Relaxed structures: In6PAs3Sb2

One point defect at a time was put into In6PAs3Sb2: Sb vacancy (site 2 of 2); Cu interstitial. The perfect cell has 24 atoms. Its lattice was held, and the atoms relaxed.

A neutral Sb vacancy (site 2 of 2) in In6PAs3Sb2 (Pmm2), 24-atom cell, relaxed in LDA (VASP):
23
Lattice="-4.3585 4.3577 0 4.3585 4.3577 0 0 -4.3577 -18.3345" pbc="T T T"
In 2.134 -0.054 -16.948
In -2.224 0.049 -16.947
As 2.087 2.176 -15.497
As -2.298 2.176 -15.342
In -0.026 2.176 -13.913
In -0.221 -2.181 -13.848
Sb -0.329 0.046 -12.126
Sb -0.327 4.307 -12.127
In 1.816 -0.36 -10.365
In -2.544 0.358 -10.362
Sb 2.263 2.177 -9.156
In -3.799 2.176 -8.08
In 0.537 2.175 -7.017
As 0.13 -0.207 -6.083
As 0.13 4.557 -6.082
In 2.287 4.339 -4.522
In -2.071 4.364 -4.521
P -2.088 2.173 -3.113
P 2.23 2.173 -3.083
In 0.063 6.53 -1.681
In 0.04 2.172 -1.648
As 4.334 4.343 -0.146
As -0.025 4.361 -0.146

A neutral Cu interstitial in In6PAs3Sb2 (Pmm2), 24-atom cell, relaxed in LDA (VASP):
25
Lattice="-4.3585 4.3577 0 4.3585 4.3577 0 0 -4.3577 -18.3345" pbc="T T T"
In -2.259 -0.092 -17.042
In 2.085 -0.092 -17.042
As -2.278 2.082 -15.566
As 2.103 2.082 -15.566
In -0.087 -2.419 -14.103
In -0.087 2.023 -14.137
Sb -0.087 -0.166 -12.428
Sb -0.087 4.147 -12.31
In -2.233 0.052 -10.683
In 2.059 0.052 -10.683
Cu -0.087 1.909 -10.658
Sb -2.248 2.237 -8.976
Sb 2.074 2.237 -8.976
In -0.087 6.429 -7.254
In -0.087 2.116 -7.223
As -0.087 -0.091 -5.813
As -0.087 4.284 -5.77
In -2.278 4.284 -4.32
In 2.104 4.284 -4.32
P -2.262 2.102 -2.97
P 2.088 2.102 -2.97
In -0.087 2.092 -1.607
In -0.087 6.453 -1.622
As -0.087 4.276 -0.166
As 4.271 4.265 -0.153
